Cubic HfZrOsCo from first principles

HfZrOsCo was derived from HfZrRuCo (F-43m) by replacing Ru by Os.

Method
We optimised the atoms and lattice with plane-wave r2SCAN in our DFT code, keeping the symmetry. We then ran all-electron WC (FLEUR) on the result. For comparison we relaxed it with PBEsol (our DFT code) and the machine-learned potential MACE-MPA-0.

Computing times, on virtual CPUs of a shared Intel Xeon server
Method | k-points | One run
r2SCAN (our DFT code) | 11×11×11 | 3 min on 1 CPU
PBEsol (our DFT code) | 11×11×11 | 83 s on 1 CPU
WC (FLEUR) | 11×11×11 | not given
r2SCAN+rVV10 (our DFT code) | 11×11×11 | 89 s on 1 CPU
MACE-MPA-0 | n/a | under 1 s on 1 CPU
PBEsol+DMFT (w2dynamics) | 16×16×16 | not given
One run is the wall time to compute the 4-atom cell from scratch, at fixed geometry with those k-points, plus any analysis of its bands, orbitals and charges, which differs between methods. DMFT's k-points and times are for primitive cells, which can have fewer atoms, and one run covers its bands and all the iterations of its loop.

r2SCAN tends to overstate a metal's moments. The density of states is a broadened average over interpolated bands, and can be 20% or more from the value at the Fermi level itself. The spins were started parallel, and another order may lie lower.

Structure
The crystal is cubic (F-43m). Its primitive cell in fractional coordinates:
a, b, c = 4.573, 4.573, 4.573 Å; α, β, γ = 60°, 60°, 60°
Co 0.75 0.75 0.75
Zr 0.5 0.5 0.5
Os 0.25 0.25 0.25
Hf 0 0 0

Properties
Formation energy (eV/atom): r2SCAN gives −0.558, PBEsol gives −0.465, MACE-MPA-0 gives −0.490
Spin moment per atom (μB): r2SCAN gives 0.28, PBEsol gives 0.24, WC gives 0.25
Volume per atom (Å³): r2SCAN gives 16.91, PBEsol gives 16.34, MACE-MPA-0 gives 16.98
Bulk modulus (GPa): r2SCAN gives 182, PBEsol gives 193, MACE-MPA-0 gives 180
Density of states at E_F (states/eV per atom): r2SCAN gives 0.37, PBEsol gives 0.50, WC gives 0.47
Shear modulus (GPa): r2SCAN gives 86, PBEsol gives 79, MACE-MPA-0 gives 69
Debye temperature from elasticity (K): r2SCAN gives 337, PBEsol gives 321, MACE-MPA-0 gives 303

It has no band gap in r2SCAN. Dynamical mean-field theory (PBEsol+DMFT in w2dynamics; U = 7.3 eV and J = 0.88 eV on Co d) describes the paramagnet at 600 K. Such results depend on U and J. The paramagnet is a metal whose quasiparticles are damped, so its mass enhancement is rough. It has a mass enhancement of 2.3 and unscreened d moments of up to 0.8 μB.

Stability
At 0 K, PBEsol finds no imaginary vibration at the zone centre.